Relaxed structures: Fe2GeSi

Films of Fe2GeSi with (010) faces were cut to different thicknesses. Each has the bulk's composition, and bare surfaces. Indices refer to the conventional cell of the ordered crystal (Pmn21). The in-plane lattice was held at the bulk's, and all atoms relaxed.

The (010) surface of Fe2GeSi (Pmn21), 5.5 Å film, spin-polarized, relaxed in PBEsol (GPAW):
8
Lattice="5.9961 0 0 0 3.0189 0 0 0 17.7849" pbc="T T F"
Ge 2.645 1.509 6.46
Fe 4.96 1.509 7.547
Fe 1.001 0 7.61
Si 3.387 0 8.435
Si 0.389 1.509 9.35
Fe 1.962 0 10.238
Fe 3.999 1.509 10.175
Ge 5.643 0 11.324

The (010) surface of Fe2GeSi (Pmn21), 11.0 Å film, spin-polarized, relaxed in PBEsol (GPAW):
16
Lattice="5.9961 0 0 0 3.0189 0 0 0 23.2701" pbc="T T F"
Ge 2.622 1.509 6.436
Fe 0.951 0 7.528
Fe 4.881 1.509 7.624
Si 3.257 0 8.438
Si 0.499 1.509 9.275
Fe 4.15 1.509 10.071
Fe 1.95 0 10.271
Ge 5.674 0 11.265
Ge 2.676 1.509 12.005
Fe 4.948 1.509 12.999
Fe 1.152 0 13.199
Si 3.497 0 13.996
Si 0.259 1.509 14.832
Fe 1.883 0 15.646
Fe 3.949 1.509 15.742
Ge 5.62 0 16.835

The (010) surface of Fe2GeSi (Pmn21), 16.5 Å film, spin-polarized, relaxed in PBEsol (GPAW):
24
Lattice="5.9961 0 0 0 3.0189 0 0 0 28.7553" pbc="T T F"
Ge 2.602 1.509 6.424
Fe 0.929 0 7.514
Fe 4.859 1.509 7.605
Si 3.235 0 8.432
Si 0.472 1.509 9.26
Fe 4.127 1.509 10.065
Fe 1.921 0 10.266
Ge 5.633 0 11.263
Ge 2.674 1.509 11.988
Fe 4.937 1.509 13.038
Fe 1.15 0 13.104
Si 3.437 0 13.995
Si 0.439 1.509 14.76
Fe 1.939 0 15.717
Fe 4.148 1.509 15.651
Ge 5.672 0 16.767
Ge 2.635 1.509 17.492
Fe 4.919 1.509 18.489
Fe 1.129 0 18.69
Si 3.47 0 19.495
Si 0.237 1.509 20.323
Fe 1.861 0 21.15
Fe 3.927 1.509 21.242
Ge 5.6 0 22.332
